Orthorhombic Sn3Pb2Si3 from first principles

Sn3Pb2Si3 was derived from Ge5Si3 (Amm2; itself made from Ge by substitution) by replacing Ge by Sn, then replacing 40% of the Sn by Pb in an ordered pattern.

Structure relaxed by r2SCAN in a DFT program. Relaxed separately: the hybrid HSE06, PBEsol and the machine-learned potential MACE-MPA-0.

Computing times, on virtual CPUs of a shared AMD EPYC server
Method | k-points | One run
r2SCAN | 9×6×6 | 2.3 min on 1 CPU
PBEsol | 9×6×6 | 1.7 min on 1 CPU
r2SCAN+SOC | 9×6×6 | 2.5 min on 2 CPUs
HSE06 | 9×6×6 | 89 s on 8 CPUs
MACE-MPA-0 | n/a | under 1 s on 1 CPU
One run is the wall time to compute the 8-atom cell from scratch, at fixed geometry with those k-points, plus any analysis of its bands, orbitals and charges, which differs between methods.

HSE06 tends to make a metal's bands too wide and its moments too large, so a GGA is often nearer to measurement. The density of states is a broadened average over interpolated bands, and can be 20% or more from the value at the Fermi level itself.

The crystal is orthorhombic, Amm2 (No. 38), with a = 4.395 Å, b = 8.761 Å, c = 12.630 Å. Its sites are Si 2a (0, 0, 0.9863), 4d (0, 0.270, 0.3791); Pb 2b (1/2, 0, 0.1152), 2a (0, 0, 0.4866); Sn 4e (1/2, 0.255, 0.2635), 2b (1/2, 0, 0.6268).

At 0 K, r2SCAN finds no imaginary vibration at the zone centre. In r2SCAN it is unstable against its elements.

Property | r2SCAN | HSE06 | PBEsol | MACE-MPA-0
Formation energy (eV/atom) | 0.244 | 0.267 | 0.262 | 0.243
Volume per atom (Å³) | 30.40 | 30.15 | 30.06 | 30.76
Bulk modulus (GPa) | n/a | n/a | n/a | 38
Density of states within 0.4 eV of E_F (states/eV per atom) | 0.14 | 0.09 | 0.20 | n/a

It has no band gap in r2SCAN, and the states at the Fermi level are mainly Sn p and Pb p. It has none in HSE06 either.